Crystal record: V2MoO6 (P42/mnm)

The starting structure is that of WV2O6 (P4_2/mnm), with W replaced by Mo.

Method
The geometry is from PBEsol (Quantum ESPRESSO, 50 Ry cutoff) under symmetry constraints. Single-point runs followed with LDA+U (GPAW; U = 3.25 eV on V 3d), r2SCAN (VASP) and the hybrid HSE06 (VASP).

Computing times, on virtual CPUs of a shared Intel Xeon server
Method | k-points | One run
PBEsol (Quantum ESPRESSO) | 7×7×4 | 3.5 min on 16 CPUs
LDA+U (GPAW) | 7×7×4 | not given
r2SCAN (VASP) | 7×7×4 | not given
HSE06 (VASP) | 4×4×2 | not given
One run is the wall time to compute the 18-atom cell from scratch, at fixed geometry with those k-points, plus any analysis of its bands, orbitals and charges, which differs between methods.

PBEsol often misses the gap of magnetic compounds like this one. The density of states is a broadened average over interpolated bands, and can be 20% or more from the value at the Fermi level itself. The spins were started parallel, and another order may lie lower.

Structure
The crystal is tetragonal (P42/mnm). Its primitive cell in POSCAR format:
V2MoO6
1.0
4.6627 0 0
0 4.6627 0
0 0 8.2315
O V Mo
12 4 2
Direct
0.3005 0.3005 0
0.1995 0.8005 0.5
0.8005 0.1995 0.5
0.6995 0.6995 0
0.7127 0.7127 0.6708
0.2873 0.2873 0.6708
0.7127 0.7127 0.3292
0.2127 0.7873 0.1708
0.7873 0.2127 0.1708
0.7873 0.2127 0.8292
0.2127 0.7873 0.8292
0.2873 0.2873 0.3292
0.5 0.5 0.1769
0 0 0.3231
0 0 0.6769
0.5 0.5 0.8231
0 0 0
0.5 0.5 0.5

Properties
Formation energy (eV/atom): PBEsol gives −2.298
Spin moment per atom (μB): PBEsol gives 0.03, LDA+U gives 0.26, r2SCAN gives 0.22, HSE06 gives 0.22
Volume per atom (Å³): PBEsol gives 9.94
Density of states within 0.4 eV of E_F (states/eV per atom): PBEsol gives 0.59, LDA+U gives 0.33, r2SCAN gives 0.41

It has no band gap in PBEsol, and the states at the Fermi level are mainly V d.